Relaxed structures: Bi4Si3O12

In Bi4Si3O12, every Bi atom was replaced by In or Sb. Each began in the structure of Bi4Si3O12, and the atoms and the lattice relaxed within its symmetry.

In4Si3O12 (I-43d), held on the lattice of Bi4Si3O12, relaxed in PBEsol (GPAW):
{"group": "I-43d", "cell": {"a": 10.293}, "sites": [["In", "16c", 0.0971, 0.0971, 0.0971], ["O", "48e", 0.0465, 0.1302, 0.6946], ["Si", "12a", 0, 0.25, 0.375]]}
